Relaxed structures: CuIn2GeO6

Biaxial strain was applied to CuIn2GeO6 in the (0001) plane. Positive strain is tensile. Indices refer to the conventional cell of the ordered crystal (P-6m2). The atoms and the rest of the lattice relaxed, so that the only stress is the imposed one.

CuIn2GeO6 (P-6m2), -2.4% biaxial strain in the (0001) plane, spin-polarized, relaxed in r2SCAN (VASP):
{"group": "P-6m2", "cell": {"a": 3.354, "c": 11.788}, "sites": [["Cu", "1f", "2/3", "1/3", 0.5], ["Ge", "1c", "1/3", "2/3", 0], ["In", "2g", 0, 0, 0.2634], ["O", "1a", 0, 0, 0], ["O", "1b", 0, 0, 0.5], ["O", "2h", "1/3", "2/3", 0.155], ["O", "2i", "2/3", "1/3", 0.3303]]}

CuIn2GeO6 (P-6m2), -2.4% biaxial strain in the (0001) plane, spin-polarized, relaxed in PBEsol (VASP):
{"group": "P-6m2", "cell": {"a": 3.348, "c": 11.814}, "sites": [["Cu", "1f", "2/3", "1/3", 0.5], ["Ge", "1c", "1/3", "2/3", 0], ["In", "2g", 0, 0, 0.263], ["O", "1a", 0, 0, 0], ["O", "1b", 0, 0, 0.5], ["O", "2h", "1/3", "2/3", 0.1556], ["O", "2i", "2/3", "1/3", 0.3314]]}

CuIn2GeO6 (P-6m2), -1.2% biaxial strain in the (0001) plane, spin-polarized, relaxed in r2SCAN (VASP):
{"group": "P-6m2", "cell": {"a": 3.396, "c": 11.623}, "sites": [["Cu", "1f", "2/3", "1/3", 0.5], ["Ge", "1c", "1/3", "2/3", 0], ["In", "2g", 0, 0, 0.2654], ["O", "1a", 0, 0, 0], ["O", "1b", 0, 0, 0.5], ["O", "2h", "1/3", "2/3", 0.1562], ["O", "2i", "2/3", "1/3", 0.3295]]}

CuIn2GeO6 (P-6m2), -1.2% biaxial strain in the (0001) plane, spin-polarized, relaxed in PBEsol (VASP):
{"group": "P-6m2", "cell": {"a": 3.389, "c": 11.645}, "sites": [["Cu", "1f", "2/3", "1/3", 0.5], ["Ge", "1c", "1/3", "2/3", 0], ["In", "2g", 0, 0, 0.2649], ["O", "1a", 0, 0, 0], ["O", "1b", 0, 0, 0.5], ["O", "2h", "1/3", "2/3", 0.157], ["O", "2i", "2/3", "1/3", 0.3308]]}

CuIn2GeO6 (P-6m2), +1.2% biaxial strain in the (0001) plane, spin-polarized, relaxed in r2SCAN (VASP):
{"group": "P-6m2", "cell": {"a": 3.478, "c": 11.293}, "sites": [["Cu", "1f", "2/3", "1/3", 0.5], ["Ge", "1c", "1/3", "2/3", 0], ["In", "2g", 0, 0, 0.2696], ["O", "1a", 0, 0, 0], ["O", "1b", 0, 0, 0.5], ["O", "2h", "1/3", "2/3", 0.1586], ["O", "2i", "2/3", "1/3", 0.3275]]}

CuIn2GeO6 (P-6m2), +1.2% biaxial strain in the (0001) plane, spin-polarized, relaxed in PBEsol (VASP):
{"group": "P-6m2", "cell": {"a": 3.472, "c": 11.324}, "sites": [["Cu", "1f", "2/3", "1/3", 0.5], ["Ge", "1c", "1/3", "2/3", 0], ["In", "2g", 0, 0, 0.2686], ["O", "1a", 0, 0, 0], ["O", "1b", 0, 0, 0.5], ["O", "2h", "1/3", "2/3", 0.1594], ["O", "2i", "2/3", "1/3", 0.3287]]}

CuIn2GeO6 (P-6m2), +2.4% biaxial strain in the (0001) plane, spin-polarized, relaxed in r2SCAN (VASP):
{"group": "P-6m2", "cell": {"a": 3.519, "c": 11.138}, "sites": [["Cu", "1f", "2/3", "1/3", 0.5], ["Ge", "1c", "1/3", "2/3", 0], ["In", "2g", 0, 0, 0.2714], ["O", "1a", 0, 0, 0], ["O", "1b", 0, 0, 0.5], ["O", "2h", "1/3", "2/3", 0.1598], ["O", "2i", "2/3", "1/3", 0.3264]]}

CuIn2GeO6 (P-6m2), +2.4% biaxial strain in the (0001) plane, spin-polarized, relaxed in PBEsol (VASP):
{"group": "P-6m2", "cell": {"a": 3.513, "c": 11.167}, "sites": [["Cu", "1f", "2/3", "1/3", 0.5], ["Ge", "1c", "1/3", "2/3", 0], ["In", "2g", 0, 0, 0.2703], ["O", "1a", 0, 0, 0], ["O", "1b", 0, 0, 0.5], ["O", "2h", "1/3", "2/3", 0.1606], ["O", "2i", "2/3", "1/3", 0.3275]]}

CuIn2GeO6 (P-6m2), +2.4% biaxial strain in the (0001) plane, other dimensions held, spin-polarized, relaxed in r2SCAN (VASP):
{"group": "P-6m2", "cell": {"a": 3.519, "c": 11.456}, "sites": [["Cu", "1f", "2/3", "1/3", 0.5], ["Ge", "1c", "1/3", "2/3", 0], ["In", "2g", 0, 0, 0.2694], ["O", "1a", 0, 0, 0], ["O", "1b", 0, 0, 0.5], ["O", "2h", "1/3", "2/3", 0.1575], ["O", "2i", "2/3", "1/3", 0.3274]]}

CuIn2GeO6 (P-6m2), +2.4% biaxial strain in the (0001) plane, other dimensions held, spin-polarized, relaxed in PBEsol (VASP):
{"group": "P-6m2", "cell": {"a": 3.513, "c": 11.483}, "sites": [["Cu", "1f", "2/3", "1/3", 0.5], ["Ge", "1c", "1/3", "2/3", 0], ["In", "2g", 0, 0, 0.2685], ["O", "1a", 0, 0, 0], ["O", "1b", 0, 0, 0.5], ["O", "2h", "1/3", "2/3", 0.1584], ["O", "2i", "2/3", "1/3", 0.3287]]}
